Crystal record: Y3GaCu4O8 (C2/m)

Y3GaCu4O8 was derived from YCuO2 (P63/mmc) by replacing 25% of the Y by Ga in an ordered pattern.

r2SCAN: meta-GGA DFT (VASP), gave the structure
G0W0@PBEsol: many-body GW (VASP), at the r2SCAN geometry
PBEsol: plane-wave DFT (Quantum ESPRESSO), relaxed for itself

Computing times, on virtual CPUs of a shared Intel Xeon server
Method | k-points | One run
r2SCAN (VASP) | 7×7×7 | not given
PBEsol (Quantum ESPRESSO) | 7×7×7 | 8.3 min on 16 CPUs
HSE06 (VASP) | 4×4×4 | not given
G0W0@PBEsol (VASP) | 3×3×3 | not given
One run is the wall time to compute the 16-atom cell from scratch, at fixed geometry with those k-points, plus any analysis of its bands, orbitals and charges, which differs between methods.

The G0W0@PBEsol gap is rough, as its basis and k-mesh aren't fully converged.

Method | Band gap (eV) | Formation energy (eV/atom) | Volume per atom (Å³) | Harmonic-mean electron mass (m_e)
r2SCAN | 1.70 | −2.293 | 14.26 | 0.671
G0W0@PBEsol | 2.53 | n/a | n/a | n/a
PBEsol | 1.43 | −2.101 | 14.03 | n/a

In r2SCAN the gap is indirect; the valence edge is mainly Cu d.

At 0 K, the machine-learned potential SevenNet-l3i5 finds it unstable, with imaginary vibration at the zone centre (down to 44i cm⁻¹). Its r2SCAN energy of mixing from YCuO2 and GaCuO2 in the P63/mmc structure is +73 meV/atom.

The crystal is monoclinic (C2/m). Its primitive cell in POSCAR format:
Y3GaCu4O8
1.0
-3.4125 0 0
0 5.8768 -0.0032
1.7062 -2.9335 -11.3765
O Cu Ga Y
8 4 1 3
Direct
0.9593 0.2571 0.9186
0.4563 0.8163 0.9127
0.0407 0.7429 0.0814
0.5437 0.1837 0.0873
0.2008 0.8787 0.4016
0.7039 0.3593 0.4078
0.7992 0.1213 0.5984
0.2961 0.6407 0.5922
0.8788 0.1732 0.7576
0.3763 0.7404 0.7527
0.1212 0.8268 0.2424
0.6237 0.2596 0.2473
0 0 0
0.5 0.5 0
0.7448 0.7449 0.4896
0.2552 0.2551 0.5104